AgCuNi2O4 (P-6m2)

This crystal was built from AgCuFe2O4 (P-6m2) by replacing Fe by Ni.

How was it computed?
We optimised the atoms and lattice with plane-wave PBEsol in our DFT code, keeping the symmetry. We then ran SCAN+rVV10 (VASP) on the result. For comparison we relaxed it with the hybrid HSE06 (our DFT code) and the machine-learned potential PET-OMat-S.

Computing times, on virtual CPUs of a shared Intel Xeon server
Method | k-points | One run
PBEsol (our DFT code) | 15×15×3 | 97 s on 1 CPU
SCAN+rVV10 (VASP) | 15×15×3 | not given
r2SCAN (our DFT code) | 15×15×3 | 2.3 min on 1 CPU
HSE06 (our DFT code) | 14×14×3 | 91 s on 12 CPUs
HSE03 (our DFT code) | 14×14×3 | 85 s on 12 CPUs
PET-OMat-S | n/a | under 1 s on 1 CPU
PBEsol+DMFT (w2dynamics) | 20×20×4 | not given
One run is the wall time to compute the 8-atom cell from scratch, at fixed geometry with those k-points, plus any analysis of its bands, orbitals and charges, which differs between methods. DMFT's k-points and times are for primitive cells, which can have fewer atoms, and one run covers its bands and all the iterations of its loop.

HSE06 tends to make a metal's bands too wide and its moments too large, so a GGA is often nearer to measurement. SCAN+rVV10 is the meta-GGA SCAN with nonlocal correlation for dispersion forces. The density of states is a broadened average over interpolated bands, and can be 20% or more from the value at the Fermi level itself. Bulk AgCuNi2O4 was computed with parallel spins. At its relaxed geometry under PBEsol, the lower of two antiparallel starts ends within 15 meV per magnetic atom, so the true order is left open.

Where are the atoms?
The crystal is hexagonal (P-6m2). Its primitive cell in POSCAR format:
AgCuNi2O4
1.0
2.8997 0 0
-1.4499 2.5112 0
0 0 11.6644
O Ni Cu Ag
4 2 1 1
Direct
0 0 0.1783
0 0 0.8217
0.3333 0.6667 0.3447
0.3333 0.6667 0.6553
0.6667 0.3333 0.2608
0.6667 0.3333 0.7392
0.3333 0.6667 0.5
0 0 0

What does the calculation predict?
Property | PBEsol | HSE06 | PET-OMat-S | SCAN+rVV10
Formation energy (eV/atom) | −0.677 | −0.764 | n/a | n/a
Spin moment per atom (μB) | 0.23 | 0.25 | n/a | 0.25
Volume per atom (Å³) | 10.62 | 11.03 | 11.51 | n/a
Bulk modulus (GPa) | 173 | n/a | 126 | n/a
Density of states at E_F (states/eV per atom) | 0.55 | 0.27 | n/a | 0.39
Shear modulus (GPa) | 39 | n/a | 33 | n/a

It has no band gap in PBEsol, and the states at the Fermi level are mainly Ni d and O p. It has none in HSE06 or HSE03 either. Dynamical mean-field theory (PBEsol+DMFT in w2dynamics; U = 8.9 eV and J = 0.93 eV on Ni d; a static U of 8 eV on O p) describes the paramagnet at 600 K. Such results depend on U and J, and some true Mott insulators stay metals. The paramagnet is a metal whose quasiparticles are damped, so its mass enhancement is rough. It has a mass enhancement of 3.6 and unscreened d moments of up to 1.2 μB.

What is known of its stability?
At 0 K, PBEsol finds no imaginary vibration at the zone centre.